TaV2SiC4 (P3m1)

This crystal was built from NbMo2SiC4 (P3m1; itself made from SiC by substitution) by replacing Mo by V, then replacing Nb by Ta.

Our DFT code relaxed the cell in r2SCAN, with our DFT code's soft PAW datasets, plane waves to 500 eV, Gaussian smearing of 0.1 eV. A copy was also relaxed with the hybrid HSE06 (our DFT code) and PBEsol (our DFT code).

Computing times, on virtual CPUs of a shared AMD EPYC server
Method | k-points | One run
r2SCAN (our DFT code) | 13×13×4 | 48 s on 1 CPU
PBEsol (our DFT code) | 13×13×4 | 23 s on 1 CPU
rSCAN (GPAW) | 13×13×4 | not given
mBEEF (VASP) | 13×13×4 | not given
HSE06 (our DFT code) | 11×11×3 | 34 s on 4 CPUs
One run is the wall time to compute the 8-atom cell from scratch, at fixed geometry with those k-points, plus any analysis of its bands, orbitals and charges, which differs between methods.

The formation energy's elemental references include diamond-cubic C. HSE06 tends to make a metal's bands too wide and its moments too large, so a GGA is often nearer to measurement. The density of states is a broadened average over interpolated bands, and can be 20% or more from the value at the Fermi level itself.

Trigonal, P3m1 (No. 156), with a = 3.188 Å, c = 10.681 Å
C 1a (0, 0, 0.7383), 1c (2/3, 1/3, 0.2490), 1b (1/3, 2/3, 0.4953), 1b (1/3, 2/3, 0.0181)
Si 1b (1/3, 2/3, 0.1995)
Ta 1a (0, 0, 0.9312)
V 1c (2/3, 1/3, 0.4398), 1b (1/3, 2/3, 0.6809)

At 0 K, r2SCAN finds no imaginary vibration at the zone centre.

Formation energy (eV/atom): r2SCAN gives −0.056, HSE06 gives 0.012, PBEsol gives 0.084
Volume per atom (Å³): r2SCAN gives 11.75, HSE06 gives 11.60, PBEsol gives 11.59
Bulk modulus (GPa): HSE06 gives 223, PBEsol gives 215
Density of states at E_F (states/eV per atom): r2SCAN gives 0.58, HSE06 gives 0.42, PBEsol gives 0.61
Shear modulus (GPa): HSE06 gives 91, PBEsol gives 80
Debye temperature from elasticity (K): HSE06 gives 555, PBEsol gives 521

It has no band gap in r2SCAN, and the states at the Fermi level are mainly V d. It has none in HSE06 either.